Relaxed structures: RuIr3

Films of RuIr3 with (111) faces were cut to different thicknesses. Each has the bulk's composition, and bare surfaces. The in-plane lattice was held at the bulk's, and all atoms relaxed.

RuIr3 (Pm-3m), relaxed in r2SCAN+SOC:
{"group": "Pm-3m", "cell": {"a": 3.829}, "sites": [["Ir", "3c", 0, 0.5, 0.5], ["Ru", "1a", 0, 0, 0]]}

The (111) surface of RuIr3 (Pm-3m), 4.4 Å film, relaxed in r2SCAN:
8
Lattice="5.4132 0 0 -2.7066 4.688 0 0 0 15.2009" pbc="T T F"
Ir 0 1.586 6.552
Ru 2.707 1.563 6.555
Ir -1.333 3.895 6.552
Ir 1.333 3.895 6.552
Ir 1.373 0.793 8.649
Ir 4.04 0.793 8.649
Ru 0 3.125 8.646
Ir 2.707 3.102 8.649

The (111) surface of RuIr3 (Pm-3m), 4.4 Å film, relaxed in PBEsol:
8
Lattice="5.3922 0 0 -2.6961 4.6698 0 0 0 15.2009" pbc="T T F"
Ir 0 1.578 6.555
Ru 2.696 1.557 6.554
Ir -1.33 3.881 6.555
Ir 1.33 3.881 6.555
Ir 1.366 0.789 8.645
Ir 4.026 0.789 8.645
Ru 0 3.113 8.647
Ir 2.696 3.092 8.645

The (111) surface of RuIr3 (Pm-3m), 4.4 Å film, relaxed in r2SCAN+SOC:
8
Lattice="5.415 0 0 -2.7075 4.6895 0 0 0 15.2009" pbc="T T F"
Ir 0 1.585 6.547
Ir -1.335 3.897 6.547
Ir 1.335 3.897 6.547
Ru 2.707 1.563 6.557
Ru 0 3.126 8.644
Ir 1.373 0.793 8.654
Ir 4.042 0.793 8.654
Ir 2.707 3.104 8.654

The (111) surface of RuIr3 (Pm-3m), 6.6 Å film, relaxed in r2SCAN:
12
Lattice="5.4132 0 0 -2.7066 4.688 0 0 0 17.4019" pbc="T T F"
Ru 2.707 1.563 6.546
Ir 0 1.578 6.565
Ir -1.34 3.899 6.565
Ir 1.34 3.899 6.565
Ir 1.353 0.781 8.701
Ir 4.06 0.781 8.701
Ru 0 3.125 8.701
Ir 2.707 3.125 8.701
Ir -1.34 2.352 10.837
Ir 1.34 2.352 10.837
Ir 0 4.672 10.837
Ru 0 0 10.856

The (111) surface of RuIr3 (Pm-3m), 6.6 Å film, relaxed in PBEsol:
12
Lattice="5.3922 0 0 -2.6961 4.6698 0 0 0 17.4019" pbc="T T F"
Ir 0 1.571 6.569
Ru 2.696 1.557 6.552
Ir -1.335 3.884 6.569
Ir 1.335 3.884 6.569
Ir 1.348 0.778 8.701
Ir 4.044 0.778 8.701
Ru 0 3.113 8.701
Ir 2.696 3.113 8.701
Ir -1.335 2.342 10.833
Ir 1.335 2.342 10.833
Ir 0 4.655 10.833
Ru 0 0 10.85

The (111) surface of RuIr3 (Pm-3m), 6.6 Å film, relaxed in r2SCAN+SOC:
12
Lattice="5.415 0 0 -2.7075 4.6895 0 0 0 17.4019" pbc="T T F"
Ru 2.707 1.563 6.543
Ir 0 1.58 6.561
Ir -1.339 3.899 6.561
Ir 1.339 3.899 6.561
Ir 1.354 0.782 8.701
Ir 4.061 0.782 8.701
Ru 0 3.126 8.701
Ir 2.707 3.126 8.701
Ir -1.339 2.353 10.841
Ir 1.339 2.353 10.841
Ir 0 4.672 10.841
Ru 0 0 10.859

The (111) surface of RuIr3 (Pm-3m), 8.8 Å film, relaxed in r2SCAN:
16
Lattice="5.4132 0 0 -2.7066 4.688 0 0 0 19.6028" pbc="T T F"
Ir 0 1.572 6.544
Ru 2.707 1.563 6.546
Ir -1.346 3.902 6.544
Ir 1.346 3.902 6.544
Ir 1.354 0.782 8.712
Ir 4.059 0.782 8.712
Ru 0 3.125 8.664
Ir 2.707 3.125 8.712
Ru 0 0 10.938
Ir 2.707 0.001 10.891
Ir 1.354 2.344 10.891
Ir 4.059 2.344 10.891
Ir 0 1.554 13.059
Ru 2.707 1.563 13.057
Ir -1.361 3.911 13.059
Ir 1.361 3.911 13.059

The (111) surface of RuIr3 (Pm-3m), 8.8 Å film, relaxed in PBEsol:
16
Lattice="5.3922 0 0 -2.6961 4.6698 0 0 0 19.6028" pbc="T T F"
Ir 0 1.566 6.554
Ru 2.696 1.557 6.555
Ir -1.34 3.887 6.554
Ir 1.34 3.887 6.554
Ir 1.349 0.779 8.716
Ir 4.043 0.779 8.716
Ru 0 3.113 8.675
Ir 2.696 3.112 8.716
Ru 0 0 10.928
Ir 2.696 0.001 10.886
Ir 1.349 2.334 10.886
Ir 4.043 2.334 10.886
Ir 0 1.547 13.049
Ru 2.696 1.557 13.047
Ir -1.356 3.896 13.049
Ir 1.356 3.896 13.049

The (111) surface of RuIr3 (Pm-3m), 8.8 Å film, relaxed in r2SCAN+SOC:
16
Lattice="5.415 0 0 -2.7075 4.6895 0 0 0 19.6028" pbc="T T F"
Ir 0 1.573 6.541
Ru 2.707 1.563 6.545
Ir -1.346 3.903 6.541
Ir 1.346 3.903 6.541
Ir 1.354 0.782 8.711
Ir 4.061 0.782 8.711
Ru 0 3.126 8.665
Ir 2.707 3.126 8.711
Ru 0 0 10.938
Ir 2.707 0.001 10.892
Ir 1.354 2.344 10.892
Ir 4.061 2.344 10.892
Ir 0 1.554 13.062
Ru 2.707 1.563 13.057
Ir -1.362 3.913 13.062
Ir 1.362 3.913 13.062

The (111) surface of RuIr3 (Pm-3m), 11.0 Å film, relaxed in r2SCAN:
20
Lattice="5.4132 0 0 -2.7066 4.688 0 0 0 21.8038" pbc="T T F"
Ir 0 1.577 6.541
Ru 2.707 1.563 6.537
Ir -1.341 3.9 6.541
Ir 1.341 3.9 6.541
Ir 1.354 0.782 8.698
Ir 4.06 0.782 8.698
Ru 0 3.125 8.656
Ir 2.707 3.125 8.698
Ru 0 0 10.902
Ir 2.707 0 10.902
Ir -1.353 2.344 10.902
Ir 1.353 2.344 10.902
Ir 0 1.563 13.106
Ru 2.707 1.563 13.148
Ir -1.353 3.906 13.106
Ir 1.353 3.906 13.106
Ir 1.366 0.788 15.263
Ir 4.048 0.788 15.263
Ru 0 3.125 15.266
Ir 2.707 3.111 15.263

The (111) surface of RuIr3 (Pm-3m), 11.0 Å film, relaxed in PBEsol:
20
Lattice="5.3922 0 0 -2.6961 4.6698 0 0 0 21.8038" pbc="T T F"
Ir 0 1.569 6.555
Ru 2.696 1.557 6.552
Ir -1.337 3.885 6.555
Ir 1.337 3.885 6.555
Ir 1.348 0.778 8.707
Ir 4.044 0.778 8.707
Ru 0 3.113 8.67
Ir 2.696 3.113 8.707
Ru 0 0 10.902
Ir 2.696 0 10.902
Ir -1.348 2.335 10.902
Ir 1.348 2.335 10.902
Ir 0 1.557 13.097
Ru 2.696 1.557 13.134
Ir -1.348 3.891 13.097
Ir 1.348 3.891 13.097
Ir 1.359 0.785 15.249
Ir 4.033 0.785 15.249
Ir 2.696 3.1 15.249
Ru 0 3.113 15.252

The (111) surface of RuIr3 (Pm-3m), 11.0 Å film, relaxed in r2SCAN+SOC:
20
Lattice="5.415 0 0 -2.7075 4.6895 0 0 0 21.8038" pbc="T T F"
Ir 0 1.578 6.537
Ru 2.707 1.563 6.535
Ir -1.341 3.9 6.537
Ir 1.341 3.9 6.537
Ir 1.354 0.782 8.697
Ir 4.061 0.782 8.697
Ru 0 3.126 8.656
Ir 2.707 3.126 8.697
Ru 0 0 10.902
Ir 2.707 0 10.902
Ir -1.354 2.345 10.902
Ir 1.354 2.345 10.902
Ir 0 1.564 13.107
Ru 2.707 1.563 13.147
Ir -1.353 3.908 13.107
Ir 1.353 3.908 13.107
Ir 1.367 0.789 15.267
Ir 4.048 0.789 15.267
Ru 0 3.126 15.268
Ir 2.707 3.111 15.267
